Relaxed structures: Zr2CoSi

Films of Zr2CoSi with (010) faces were cut to different thicknesses. Each has the bulk's composition, and bare surfaces. Indices refer to the conventional cell of the ordered crystal (Pmc21). The in-plane lattice was held at the bulk's, and all atoms relaxed.

Zr2CoSi (Pmc21), relaxed in r2SCAN+rVV10:
{"group": "Pmc2_1", "cell": {"a": 3.773, "b": 5.319, "c": 6.821}, "sites": [["Co", "2a", 0, 0.3879, 0.6234], ["Si", "2b", 0.5, 0.1234, 0.7097], ["Zr", "2a", 0, 0.133, 0.9999], ["Zr", "2b", 0.5, 0.3856, 0.3523]]}

The (010) surface of Zr2CoSi (Pmc21), 5.3 Å film, relaxed in r2SCAN:
8
Lattice="6.8404 0 0 0 3.7812 0 0 0 16.9957" pbc="T T F"
Si 1.845 1.891 6.696
Zr 6.84 0 7.108
Co 2.705 0 7.52
Zr 4.443 1.891 7.608
Zr 1.023 1.891 9.388
Co 6.126 0 9.476
Zr 3.419 0 9.887
Si 5.265 1.891 10.3

The (010) surface of Zr2CoSi (Pmc21), 5.3 Å film, relaxed in PBEsol:
8
Lattice="6.7512 0 0 0 3.7632 0 0 0 16.9957" pbc="T T F"
Si 1.825 1.882 6.668
Zr 6.741 0 7.094
Co 2.663 0 7.532
Zr 4.397 1.882 7.649
Zr 1.021 1.882 9.347
Co 6.039 0 9.464
Zr 3.366 0 9.902
Si 5.201 1.882 10.328

The (010) surface of Zr2CoSi (Pmc21), 5.3 Å film, relaxed in r2SCAN+rVV10:
8
Lattice="6.821 0 0 0 3.7728 0 0 0 16.9957" pbc="T T F"
Si 1.844 1.886 6.684
Zr 6.816 0 7.101
Co 2.695 0 7.524
Zr 4.433 1.886 7.621
Zr 1.022 1.886 9.375
Co 6.106 0 9.472
Zr 3.406 0 9.895
Si 5.254 1.886 10.311

The (010) surface of Zr2CoSi (Pmc21), 10.6 Å film, relaxed in r2SCAN:
16
Lattice="6.8404 0 0 0 3.7812 0 0 0 22.2802" pbc="T T F"
Si 2.021 1.891 6.515
Zr 0.149 0 6.77
Co 2.649 0 7.545
Zr 4.352 1.891 7.973
Co 5.858 0 8.986
Zr 1.042 1.891 9.148
Zr 3.382 0 10.496
Si 5.37 1.891 10.473
Zr 6.803 0 11.784
Si 1.95 1.891 11.807
Zr 4.462 1.891 13.132
Co 2.438 0 13.295
Zr 0.932 1.891 14.308
Co 6.07 0 14.735
Zr 3.569 0 15.511
Si 5.442 1.891 15.765

The (010) surface of Zr2CoSi (Pmc21), 10.6 Å film, relaxed in PBEsol:
16
Lattice="6.7512 0 0 0 3.7632 0 0 0 22.2802" pbc="T T F"
Si 1.98 1.882 6.544
Zr 0.118 0 6.796
Co 2.637 0 7.586
Zr 4.323 1.882 7.988
Co 5.782 0 9.031
Zr 1.033 1.882 9.155
Zr 3.33 0 10.484
Si 5.3 1.882 10.49
Zr 6.706 0 11.796
Si 1.924 1.882 11.79
Zr 4.408 1.882 13.125
Co 2.406 0 13.249
Zr 0.947 1.882 14.292
Co 6.012 0 14.694
Zr 3.493 0 15.484
Si 5.355 1.882 15.736

The (010) surface of Zr2CoSi (Pmc21), 10.6 Å film, relaxed in r2SCAN+rVV10:
16
Lattice="6.821 0 0 0 3.7728 0 0 0 22.2802" pbc="T T F"
Si 2.013 1.886 6.519
Zr 0.135 0 6.77
Co 2.645 0 7.555
Zr 4.345 1.886 7.975
Co 5.846 0 8.994
Zr 1.042 1.886 9.15
Zr 3.373 0 10.494
Si 5.356 1.886 10.476
Zr 6.783 0 11.786
Si 1.946 1.886 11.804
Zr 4.452 1.886 13.13
Co 2.435 0 13.287
Zr 0.934 1.886 14.305
Co 6.056 0 14.725
Zr 3.546 0 15.51
Si 5.423 1.886 15.761

The (010) surface of Zr2CoSi (Pmc21), 15.9 Å film, relaxed in r2SCAN:
24
Lattice="6.8404 0 0 0 3.7812 0 0 0 27.5646" pbc="T T F"
Si 2.039 1.891 6.507
Zr 0.168 0 6.754
Co 2.667 0 7.551
Zr 4.381 1.891 7.946
Co 5.864 0 8.978
Zr 1.04 1.891 9.134
Zr 3.379 0 10.439
Si 5.375 1.891 10.462
Zr 6.826 0 11.793
Si 1.962 1.891 11.786
Co 2.549 0 13.192
Zr 4.409 1.891 13.167
Co 5.969 0 14.373
Zr 0.989 1.891 14.398
Zr 3.406 0 15.772
Si 5.383 1.891 15.779
Zr 6.799 0 17.126
Si 1.955 1.891 17.102
Zr 4.46 1.891 18.431
Co 2.444 0 18.587
Zr 0.961 1.891 19.619
Co 6.087 0 20.014
Zr 3.588 0 20.81
Si 5.459 1.891 21.058

The (010) surface of Zr2CoSi (Pmc21), 15.9 Å film, relaxed in PBEsol:
24
Lattice="6.7512 0 0 0 3.7632 0 0 0 27.5646" pbc="T T F"
Si 1.998 1.882 6.554
Zr 0.138 0 6.803
Co 2.653 0 7.609
Zr 4.348 1.882 7.987
Co 5.791 0 9.044
Zr 1.033 1.882 9.164
Zr 3.328 0 10.457
Si 5.301 1.882 10.505
Zr 6.735 0 11.812
Si 1.935 1.882 11.796
Co 2.505 0 13.178
Zr 4.362 1.882 13.172
Co 5.881 0 14.387
Zr 0.986 1.882 14.393
Zr 3.359 0 15.752
Si 5.311 1.882 15.769
Zr 6.704 0 17.108
Si 1.926 1.882 17.059
Zr 4.409 1.882 18.4
Co 2.416 0 18.521
Zr 0.973 1.882 19.578
Co 6.029 0 19.955
Zr 3.513 0 20.762
Si 5.373 1.882 21.011

The (010) surface of Zr2CoSi (Pmc21), 15.9 Å film, relaxed in r2SCAN+rVV10:
24
Lattice="6.821 0 0 0 3.7728 0 0 0 27.5646" pbc="T T F"
Si 2.029 1.886 6.514
Zr 0.154 0 6.761
Co 2.661 0 7.565
Zr 4.371 1.886 7.957
Co 5.851 0 8.992
Zr 1.039 1.886 9.141
Zr 3.369 0 10.444
Si 5.36 1.886 10.472
Zr 6.807 0 11.8
Si 1.957 1.886 11.789
Co 2.543 0 13.193
Zr 4.4 1.886 13.168
Co 5.954 0 14.371
Zr 0.989 1.886 14.397
Zr 3.396 0 15.765
Si 5.368 1.886 15.775
Zr 6.78 0 17.121
Si 1.95 1.886 17.092
Zr 4.45 1.886 18.423
Co 2.441 0 18.572
Zr 0.961 1.886 19.608
Co 6.071 0 20
Zr 3.565 0 20.804
Si 5.44 1.886 21.051
